Orthorhombic Ga6As4BiSb from first principles

This crystal was modelled from Ga3P2Bi (I-4m2; itself made from GaP by substitution) by replacing P by As, then making a 2 + 2 superlattice of Bi and Sb (100) planes ({110} on the underlying cubic axes).

How was it computed?
We optimised the atoms and lattice with plane-wave PBE in VASP, keeping the symmetry. For comparison we relaxed it with the machine-learned potential MACE-MPA-0.

Computing times, on virtual CPUs of a shared server
Method | k-points | One run
PBE (VASP) | 5×3×1 | not given
r2SCAN+D3(BJ) (GPAW) | 5×3×1 | 23 min on 8 CPUs
HSE06 (VASP) | 3×2×1 | not given
MACE-MPA-0 | n/a | under 1 s on 1 CPU
One run is the wall time to compute the 24-atom cell from scratch, at fixed geometry with those k-points, plus any analysis of its bands, orbitals and charges, which differs between methods.

Where are the atoms?
Orthorhombic, Pmn21 (No. 31), with a = 4.207 Å, b = 8.427 Å, c = 17.808 Å
As 2a (0, 0.377, 0.0792), 2a (0, 0.873, 0.0775), 2a (0, 0.377, 0.4208), 2a (0, 0.873, 0.4223)
Ga 2a (0, 0.623, 0.9992), 2a (0, 0.127, 0.0011), 2a (0, 0.626, 0.3408), 2a (0, 0.124, 0.3458), 2a (0, 0.620, 0.6578), 2a (0, 0.130, 0.6562)
Sb 2a (0, 0.374, 0.7500)
Bi 2a (0, 0.876, 0.7495)

What is known of its stability?
At 0 K, MACE-MPA-0 finds no imaginary vibration in a supercell of 48 atoms.

What does the calculation predict?
Formation energy (eV/atom): PBE gives −0.212, MACE-MPA-0 gives −0.228
Volume per atom (Å³): PBE gives 26.30, MACE-MPA-0 gives 26.18
Bulk modulus (GPa): MACE-MPA-0 gives 51

It has no band gap in PBE.